Relaxed structures: ZnAl2Se4

In ZnAl2Se4, every Al atom was replaced by Ga or In. Each began in the structure of ZnAl2Se4, and the atoms and the lattice relaxed within its symmetry.

ZnAl2Se4 (I-42m), relaxed in PBEsol (Quantum ESPRESSO):
{"group": "I-42m", "cell": {"a": 5.41, "c": 11.169}, "sites": [["Al", "4d", 0, 0.5, 0.25], ["Se", "8i", 0.2315, 0.2315, 0.619], ["Zn", "2a", 0, 0, 0]]}

ZnGa2Se4 (I-42m), relaxed in PBEsol (Quantum ESPRESSO):
{"group": "I-42m", "cell": {"a": 5.422, "c": 11.098}, "sites": [["Ga", "4d", 0, 0.5, 0.25], ["Se", "8i", 0.2293, 0.2293, 0.6164], ["Zn", "2a", 0, 0, 0]]}

ZnGa2Se4 (I-42m), relaxed in LDA (SIESTA):
{"group": "I-42m", "cell": {"a": 5.415, "c": 10.994}, "sites": [["Ga", "4d", 0, 0.5, 0.25], ["Se", "8i", 0.2259, 0.2259, 0.6149], ["Zn", "2a", 0, 0, 0]]}

ZnIn2Se4 (I-42m), relaxed in PBEsol (Quantum ESPRESSO):
{"group": "I-42m", "cell": {"a": 5.738, "c": 11.268}, "sites": [["In", "4d", 0, 0.5, 0.25], ["Se", "8i", 0.235, 0.235, 0.6061], ["Zn", "2a", 0, 0, 0]]}

ZnIn2Se4 (I-42m), relaxed in LDA (SIESTA):
{"group": "I-42m", "cell": {"a": 5.708, "c": 11.144}, "sites": [["In", "4d", 0, 0.5, 0.25], ["Se", "8i", 0.2298, 0.2298, 0.6038], ["Zn", "2a", 0, 0, 0]]}

ZnGa2Se4 (I-42m), held on the lattice of ZnAl2Se4, relaxed in PBEsol (Quantum ESPRESSO):
{"group": "I-42m", "cell": {"a": 5.41, "c": 11.169}, "sites": [["Ga", "4d", 0, 0.5, 0.25], ["Se", "8i", 0.2294, 0.2294, 0.6168], ["Zn", "2a", 0, 0, 0]]}

ZnGa2Se4 (I-42m), held on the lattice of ZnAl2Se4, relaxed in r2SCAN (VASP):
{"group": "I-42m", "cell": {"a": 5.448, "c": 11.307}, "sites": [["Ga", "4d", 0, 0.5, 0.25], ["Se", "8i", 0.2341, 0.2341, 0.6198], ["Zn", "2a", 0, 0, 0]]}

ZnGa2Se4 (I-42m), held on the lattice of ZnAl2Se4, relaxed in LDA (SIESTA):
{"group": "I-42m", "cell": {"a": 5.394, "c": 11.052}, "sites": [["Ga", "4d", 0, 0.5, 0.25], ["Se", "8i", 0.2256, 0.2256, 0.6151], ["Zn", "2a", 0, 0, 0]]}
